LiMgWPd9 (I4/mmm)

LiMgWPd9 was derived from Mg2WPd9 (P4/mmm) by replacing 50% of the Mg by Li in an ordered pattern.

We optimised the atoms and lattice with plane-wave r2SCAN in our DFT code, keeping the symmetry. For comparison we relaxed it with the hybrid HSE06 (our DFT code), PBEsol (our DFT code) and the machine-learned potential MACE-MPA-0.

Computing times, on virtual CPUs of a shared AMD EPYC server
Method | k-points | One run
r2SCAN (our DFT code) | 6×6×6 | 1.9 min on 2 CPUs
r2SCAN (VASP) | 6×6×6 | not given
PBEsol (our DFT code) | 6×6×6 | 67 s on 2 CPUs
TASK (VASP) | 6×6×6 | not given
r2SCAN+SOC (our DFT code) | 6×6×6 | 2 min on 8 CPUs
HSE06 (our DFT code) | 6×6×6 | 89 s on 16 CPUs
HISS (our DFT code) | 6×6×6 | 85 s on 16 CPUs
MACE-MPA-0 | n/a | under 1 s on 1 CPU
One run is the wall time to compute the 24-atom cell from scratch, at fixed geometry with those k-points, plus any analysis of its bands, orbitals and charges, which differs between methods.

HSE06 tends to make a metal's bands too wide and its moments too large, so a GGA is often nearer to measurement. The density of states is a broadened average over interpolated bands, and can be 20% or more from the value at the Fermi level itself.

data_LiMgWPd9
_symmetry_space_group_name_H-M 'I4/mmm'
_symmetry_Int_Tables_number 139
_cell_length_a 5.511
_cell_length_b 5.511
_cell_length_c 23.474
_cell_angle_alpha 90
_cell_angle_beta 90
_cell_angle_gamma 90
loop_
_atom_site_label
_atom_site_fract_x
_atom_site_fract_y
_atom_site_fract_z
Mg1 0 0 0.1685
Li1 0 0 0.33
Pd1 0 0.5 0
Pd2 0.25 0.25 0.25
Pd3 0 0.5 0.1648
Pd4 0.2495 0.2495 0.0799
W1 0 0 0
W2 0 0 0.5

At 0 K, MACE-MPA-0 finds no imaginary vibration at the zone centre. Its r2SCAN energy of mixing from Mg2WPd9 and Li2WPd9 in the P4/mmm structure is +4 meV/atom.

Property | Method and value
Formation energy (eV/atom) | r2SCAN gives −0.266, HSE06 gives −0.359, PBEsol gives −0.280, MACE-MPA-0 gives −0.297
Volume per atom (Å³) | r2SCAN gives 14.85, HSE06 gives 14.93, PBEsol gives 14.55, MACE-MPA-0 gives 15.36
Bulk modulus (GPa) | MACE-MPA-0 gives 133
Density of states within 0.4 eV of E_F (states/eV per atom) | r2SCAN gives 0.71, HSE06 gives 0.47, PBEsol gives 0.77

It has no band gap in r2SCAN, and the states at the Fermi level are mainly Pd d. It has none in HSE06 or HISS either.